Orthorhombic Ti2Ir2RhPt3 from first principles

This crystal was derived from TiIrPt2 (P4/mmm) by replacing 25% of the Pt by Rh in an ordered pattern.

Method
The geometry is from r2SCAN (500 eV cutoff) under symmetry constraints. Values from the hybrid HSE06, PBEsol and the machine-learned potential PET-MAD-S 1.6 follow a separate relaxation.

Computing times, on virtual CPUs of a shared AMD EPYC server
Method | k-points | One run
r2SCAN | 9×9×9 | 94 s on 1 CPU
PBEsol | 9×9×9 | 65 s on 1 CPU
HSE06 | 7×7×7 | 47 s on 8 CPUs
HSEsol | 7×7×7 | 68 s on 8 CPUs
PET-MAD-S 1.6 | n/a | under 1 s on 1 CPU
One run is the wall time to compute the 8-atom cell from scratch, at fixed geometry with those k-points, plus any analysis of its bands, orbitals and charges, which differs between methods.

HSE06 tends to make a metal's bands too wide and its moments too large, so a GGA is often nearer to measurement. The density of states is a broadened average over interpolated bands, and can be 20% or more from the value at the Fermi level itself.

Structure
The crystal is orthorhombic (Fmmm). Its primitive cell in POSCAR format:
Ti2Ir2RhPt3
1.0
-3.8601 3.8316 0
-3.8601 -3.8316 0
3.8601 0 3.9308
Ti Ir Rh Pt
2 2 1 3
Direct
0 0 0
0.5 0.5 0
0 0.5 0
0.5 0 0
0.5 0 0.5
0 0.5 0.5
0 0 0.5
0.5 0.5 0.5

Properties
Property | r2SCAN | HSE06 | PBEsol | PET-MAD-S 1.6
Formation energy (eV/atom) | −0.848 | −0.935 | −0.808 | −0.844
Volume per atom (Å³) | 14.53 | 14.36 | 14.31 | 14.54
Bulk modulus (GPa) | n/a | 293 | 289 | 243
Density of states within 0.4 eV of E_F (states/eV per atom) | 0.49 | 0.39 | 0.51 | n/a
Shear modulus (GPa) | n/a | 173 | 170 | 155
Debye temperature from elasticity (K) | n/a | 436 | 431 | 412

It has no band gap in r2SCAN, and the states at the Fermi level are mainly Pt d and Ir d. It has none in HSE06 or HSEsol either.

Stability
At 0 K, r2SCAN finds no imaginary vibration at the zone centre. Its r2SCAN energy of mixing from TiIrPt2 and TiIrRh2 in the P4/mmm structure is −22 meV/atom.